Crystal record: Ag5ZnSb (P4/mmm)

The starting structure is a calculated one from the Alexandria database (agm002325596).

PBEsol: plane-wave DFT (our DFT code), gave the structure
PET-OMat-S: machine-learned potential, relaxed for itself
r2SCAN: meta-GGA DFT (our DFT code), relaxed for itself

Computing times, on virtual CPUs of a shared AMD EPYC server
Method | k-points | One run
PBEsol (our DFT code) | 10×10×5 | 46 s on 1 CPU
MGGAC (VASP) | 10×10×5 | not given
r2SCAN (our DFT code) | 10×10×5 | 46 s on 1 CPU
HSE06 (our DFT code) | 10×10×5 | 67 s on 12 CPUs
PET-OMat-S | n/a | under 1 s on 1 CPU
One run is the wall time to compute the 7-atom cell from scratch, at fixed geometry with those k-points, plus any analysis of its bands, orbitals and charges, which differs between methods.

The density of states is a broadened average over interpolated bands, and can be 20% or more from the value at the Fermi level itself.

data_Ag5ZnSb
_symmetry_space_group_name_H-M 'P4/mmm'
_symmetry_Int_Tables_number 123
_cell_length_a 4.026
_cell_length_b 4.026
_cell_length_c 8.027
_cell_angle_alpha 90
_cell_angle_beta 90
_cell_angle_gamma 90
loop_
_atom_site_label
_atom_site_fract_x
_atom_site_fract_y
_atom_site_fract_z
Zn1 0.5 0.5 0
Ag1 0 0 0
Ag2 0 0.5 0.2461
Sb1 0 0 0.5

At 0 K, PBEsol finds no imaginary vibration at the zone centre, though PET-OMat-S finds a vibration that is very soft or unstable. In PBEsol it is unstable against its elements.

Property | Method and value
Formation energy (eV/atom) | PBEsol gives 0.069, PET-OMat-S gives 0.056, r2SCAN gives 0.090
Bulk modulus (GPa) | PBEsol gives 93, PET-OMat-S gives 71, r2SCAN gives 81
Density of states within 0.4 eV of E_F (states/eV per atom) | PBEsol gives 0.35, r2SCAN gives 0.35
Shear modulus (GPa) | PBEsol gives 23, PET-OMat-S gives 20, r2SCAN gives 18

The hybrid HISS in our DFT code has no result, as it relaxes the crystal to another structure.